Relaxed structures: MoCr3Si4

In MoCr3Si4, every Mo atom was replaced by Nb, Ta or W. Each began in the structure of MoCr3Si4, and the atoms and the lattice relaxed within its symmetry.

MoCr3Si4 (R3), relaxed in r2SCAN (VASP):
{"group": "R3", "cell": {"a": 6.547, "c": 8.103}, "sites": [["Cr", "9b", 0.0891, 0.686, 0.545], ["Mo", "3a", 0, 0, 0.3682], ["Si", "3a", 0, 0, 0.6643], ["Si", "9b", 0.0267, 0.2584, 0.1109]]}

TaCr3Si4 (R3), relaxed in r2SCAN (VASP):
{"group": "R3", "cell": {"a": 6.581, "c": 8.276}, "sites": [["Cr", "9b", 0.0847, 0.6837, 0.547], ["Si", "3a", 0, 0, 0.6685], ["Si", "9b", 0.023, 0.2574, 0.1089], ["Ta", "3a", 0, 0, 0.3639]]}
